Relaxed structures: MgNiSb

The amount of Cd in MgNiSb was varied, by putting it in place of one Mg atom in cells of 48, 24 and 12 atoms. In each cell the atoms and the lattice relaxed.

MgNiSb (F-43m), relaxed in SG4 (VASP):
{"group": "F-43m", "cell": {"a": 6.006}, "sites": [["Mg", "4a", 0, 0, 0], ["Ni", "4c", 0.25, 0.25, 0.25], ["Sb", "4b", 0, 0, 0.5]]}

MgNiSb (F-43m), relaxed in LDA (Quantum ESPRESSO):
{"group": "F-43m", "cell": {"a": 5.944}, "sites": [["Mg", "4a", 0, 0, 0], ["Ni", "4c", 0.25, 0.25, 0.25], ["Sb", "4b", 0, 0, 0.5]]}

MgNiSb (F-43m), relaxed in r2SCAN+SOC (our DFT code):
{"group": "F-43m", "cell": {"a": 6.032}, "sites": [["Mg", "4a", 0, 0, 0], ["Ni", "4c", 0.25, 0.25, 0.25], ["Sb", "4b", 0, 0, 0.5]]}

MgNiSb (F-43m), relaxed in HISS (our DFT code):
{"group": "F-43m", "cell": {"a": 6.0}, "sites": [["Mg", "4a", 0, 0, 0], ["Ni", "4c", 0.25, 0.25, 0.25], ["Sb", "4b", 0, 0, 0.5]]}

Cd substituting for Mg in MgNiSb (F-43m), 6.25% Cd, relaxed in r2SCAN (our DFT code) (doubtful: the k-mesh, or the interpolation on it, may be too coarse):
{"group": "I-43m", "cell": {"a": 12.085}, "sites": [["Cd", "2a", 0, 0, 0], ["Mg", "6b", 0, 0, 0.5], ["Mg", "24g", 0.0002, 0.2503, 0.2503], ["Ni", "8c", 0.1251, 0.1251, 0.8749], ["Ni", "24g", 0.1251, 0.3748, 0.6252], ["Sb", "8c", 0.2496, 0.2496, 0.7504], ["Sb", "12d", 0, 0.25, 0.5], ["Sb", "12e", 0, 0, 0.2535]]}

Cd substituting for Mg in MgNiSb (F-43m), 6.25% Cd, relaxed in PBEsol (our DFT code) (doubtful: the k-mesh, or the interpolation on it, may be too coarse):
{"group": "I-43m", "cell": {"a": 12.035}, "sites": [["Cd", "2a", 0, 0, 0], ["Mg", "6b", 0, 0, 0.5], ["Mg", "24g", 0.0002, 0.2503, 0.2503], ["Ni", "8c", 0.1251, 0.1251, 0.8749], ["Ni", "24g", 0.1252, 0.3748, 0.6252], ["Sb", "8c", 0.2496, 0.2496, 0.7504], ["Sb", "12d", 0, 0.25, 0.5], ["Sb", "12e", 0, 0, 0.2528]]}

Cd substituting for Mg in MgNiSb (F-43m), 6.25% Cd, relaxed in SG4 (VASP) (doubtful: the k-mesh, or the interpolation on it, may be too coarse):
{"group": "I-43m", "cell": {"a": 12.03}, "sites": [["Cd", "2a", 0, 0, 0], ["Mg", "6b", 0, 0, 0.5], ["Mg", "24g", 0.0002, 0.2503, 0.2503], ["Ni", "8c", 0.1253, 0.1253, 0.8747], ["Ni", "24g", 0.1252, 0.1252, 0.3748], ["Sb", "8c", 0.2497, 0.2497, 0.7503], ["Sb", "12d", 0, 0.25, 0.5], ["Sb", "12e", 0, 0, 0.2527]]}

Cd substituting for Mg in MgNiSb (F-43m), 6.25% Cd, relaxed in r2SCAN+SOC (our DFT code) (doubtful: the k-mesh, or the interpolation on it, may be too coarse):
{"group": "I-43m", "cell": {"a": 12.084}, "sites": [["Cd", "2a", 0, 0, 0], ["Mg", "6b", 0, 0, 0.5], ["Mg", "24g", 0.0002, 0.2502, 0.2502], ["Ni", "8c", 0.125, 0.125, 0.875], ["Ni", "24g", 0.1251, 0.3748, 0.6252], ["Sb", "8c", 0.2496, 0.2496, 0.7504], ["Sb", "12d", 0, 0.25, 0.5], ["Sb", "12e", 0, 0, 0.2535]]}

Cd substituting for Mg in MgNiSb (F-43m), 6.25% Cd, relaxed in HSE06 (our DFT code) (doubtful: the k-mesh, or the interpolation on it, may be too coarse):
{"group": "I-43m", "cell": {"a": 12.065}, "sites": [["Cd", "2a", 0, 0, 0], ["Mg", "6b", 0, 0, 0.5], ["Mg", "24g", 0.0003, 0.2506, 0.2506], ["Ni", "8c", 0.1256, 0.1256, 0.8744], ["Ni", "24g", 0.1251, 0.1251, 0.3746], ["Sb", "8c", 0.2494, 0.2494, 0.7506], ["Sb", "12d", 0, 0.25, 0.5], ["Sb", "12e", 0, 0, 0.2533]]}

Cd substituting for Mg in MgNiSb (F-43m), 6.25% Cd, relaxed in HISS (our DFT code) (doubtful: the k-mesh, or the interpolation on it, may be too coarse):
{"group": "I-43m", "cell": {"a": 12.019}, "sites": [["Cd", "2a", 0, 0, 0], ["Mg", "6b", 0, 0, 0.5], ["Mg", "24g", 0.0004, 0.2507, 0.2507], ["Ni", "8c", 0.1256, 0.1256, 0.8744], ["Ni", "24g", 0.125, 0.125, 0.3745], ["Sb", "8c", 0.2492, 0.2492, 0.7508], ["Sb", "12d", 0, 0.25, 0.5], ["Sb", "12e", 0, 0, 0.2532]]}

Cd substituting for Mg in MgNiSb (F-43m), 12.5% Cd, relaxed in r2SCAN (our DFT code):
{"group": "F-43m", "cell": {"a": 12.097}, "sites": [["Cd", "4a", 0, 0, 0], ["Mg", "4b", 0, 0, 0.5], ["Mg", "24g", 0.0003, 0.25, 0.75], ["Ni", "16e", 0.1251, 0.1251, 0.6251], ["Ni", "16e", 0.1256, 0.1256, 0.1256], ["Sb", "4c", 0.25, 0.25, 0.25], ["Sb", "4d", 0.25, 0.25, 0.75], ["Sb", "24f", 0, 0, 0.2525]]}

Cd substituting for Mg in MgNiSb (F-43m), 12.5% Cd, relaxed in PBEsol (our DFT code):
{"group": "F-43m", "cell": {"a": 12.045}, "sites": [["Cd", "4a", 0, 0, 0], ["Mg", "4b", 0, 0, 0.5], ["Mg", "24g", 0.0002, 0.25, 0.75], ["Ni", "16e", 0.1252, 0.1252, 0.6252], ["Ni", "16e", 0.1255, 0.1255, 0.1255], ["Sb", "4c", 0.25, 0.25, 0.25], ["Sb", "4d", 0.25, 0.25, 0.75], ["Sb", "24f", 0, 0, 0.2521]]}

Cd substituting for Mg in MgNiSb (F-43m), 12.5% Cd, relaxed in SG4 (VASP):
{"group": "F-43m", "cell": {"a": 12.04}, "sites": [["Cd", "4a", 0, 0, 0], ["Mg", "4b", 0, 0, 0.5], ["Mg", "24g", 0.0002, 0.25, 0.75], ["Ni", "16e", 0.1252, 0.1252, 0.6252], ["Ni", "16e", 0.1256, 0.1256, 0.1256], ["Sb", "4c", 0.25, 0.25, 0.25], ["Sb", "4d", 0.25, 0.25, 0.75], ["Sb", "24f", 0, 0, 0.252]]}

Cd substituting for Mg in MgNiSb (F-43m), 12.5% Cd, relaxed in r2SCAN+SOC (our DFT code):
{"group": "F-43m", "cell": {"a": 12.096}, "sites": [["Cd", "4a", 0, 0, 0], ["Mg", "4b", 0, 0, 0.5], ["Mg", "24g", 0.0003, 0.25, 0.75], ["Ni", "16e", 0.1251, 0.1251, 0.6251], ["Ni", "16e", 0.1256, 0.1256, 0.1256], ["Sb", "4c", 0.25, 0.25, 0.25], ["Sb", "4d", 0.25, 0.25, 0.75], ["Sb", "24f", 0, 0, 0.2525]]}

Cd substituting for Mg in MgNiSb (F-43m), 12.5% Cd, relaxed in HSE06 (our DFT code):
{"group": "F-43m", "cell": {"a": 12.075}, "sites": [["Cd", "4a", 0, 0, 0], ["Mg", "4b", 0, 0, 0.5], ["Mg", "24g", 0.0004, 0.25, 0.75], ["Ni", "16e", 0.1252, 0.1252, 0.6252], ["Ni", "16e", 0.126, 0.126, 0.126], ["Sb", "4c", 0.25, 0.25, 0.25], ["Sb", "4d", 0.25, 0.25, 0.75], ["Sb", "24f", 0, 0, 0.2521]]}

Cd substituting for Mg in MgNiSb (F-43m), 12.5% Cd, relaxed in HISS (our DFT code):
{"group": "F-43m", "cell": {"a": 12.028}, "sites": [["Cd", "4a", 0, 0, 0], ["Mg", "4b", 0, 0, 0.5], ["Mg", "24g", 0.0004, 0.25, 0.75], ["Ni", "16e", 0.1253, 0.1253, 0.6253], ["Ni", "16e", 0.1261, 0.1261, 0.1261], ["Sb", "4c", 0.25, 0.25, 0.25], ["Sb", "4d", 0.25, 0.25, 0.75], ["Sb", "24f", 0, 0, 0.252]]}

Cd substituting for Mg in MgNiSb (F-43m), 25% Cd, relaxed in r2SCAN (our DFT code):
{"group": "P-43m", "cell": {"a": 6.062}, "sites": [["Cd", "1a", 0, 0, 0], ["Mg", "3c", 0, 0.5, 0.5], ["Ni", "4e", 0.2517, 0.2517, 0.2517], ["Sb", "1b", 0.5, 0.5, 0.5], ["Sb", "3d", 0, 0, 0.5]]}

Cd substituting for Mg in MgNiSb (F-43m), 25% Cd, relaxed in PBEsol (our DFT code):
{"group": "P-43m", "cell": {"a": 6.033}, "sites": [["Cd", "1a", 0, 0, 0], ["Mg", "3c", 0, 0.5, 0.5], ["Ni", "4e", 0.2516, 0.2516, 0.2516], ["Sb", "1b", 0.5, 0.5, 0.5], ["Sb", "3d", 0, 0, 0.5]]}

Cd substituting for Mg in MgNiSb (F-43m), 25% Cd, relaxed in SG4 (VASP):
{"group": "P-43m", "cell": {"a": 6.03}, "sites": [["Cd", "1a", 0, 0, 0], ["Mg", "3c", 0, 0.5, 0.5], ["Ni", "4e", 0.2518, 0.2518, 0.2518], ["Sb", "1b", 0.5, 0.5, 0.5], ["Sb", "3d", 0, 0, 0.5]]}

Cd substituting for Mg in MgNiSb (F-43m), 25% Cd, relaxed in LDA (Quantum ESPRESSO):
{"group": "P-43m", "cell": {"a": 5.97}, "sites": [["Cd", "1a", 0, 0, 0], ["Mg", "3c", 0, 0.5, 0.5], ["Ni", "4e", 0.2519, 0.2519, 0.2519], ["Sb", "1b", 0.5, 0.5, 0.5], ["Sb", "3d", 0, 0, 0.5]]}

Cd substituting for Mg in MgNiSb (F-43m), 25% Cd, relaxed in r2SCAN+SOC (our DFT code):
{"group": "P-43m", "cell": {"a": 6.062}, "sites": [["Cd", "1a", 0, 0, 0], ["Mg", "3c", 0, 0.5, 0.5], ["Ni", "4e", 0.2517, 0.2517, 0.2517], ["Sb", "1b", 0.5, 0.5, 0.5], ["Sb", "3d", 0, 0, 0.5]]}

Cd substituting for Mg in MgNiSb (F-43m), 25% Cd, relaxed in HSE06 (our DFT code):
{"group": "P-43m", "cell": {"a": 6.05}, "sites": [["Cd", "1a", 0, 0, 0], ["Mg", "3c", 0, 0.5, 0.5], ["Ni", "4e", 0.2527, 0.2527, 0.2527], ["Sb", "1b", 0.5, 0.5, 0.5], ["Sb", "3d", 0, 0, 0.5]]}

Cd substituting for Mg in MgNiSb (F-43m), 25% Cd, relaxed in HISS (our DFT code):
{"group": "P-43m", "cell": {"a": 6.026}, "sites": [["Cd", "1a", 0, 0, 0], ["Mg", "3c", 0, 0.5, 0.5], ["Ni", "4e", 0.2528, 0.2528, 0.2528], ["Sb", "1b", 0.5, 0.5, 0.5], ["Sb", "3d", 0, 0, 0.5]]}
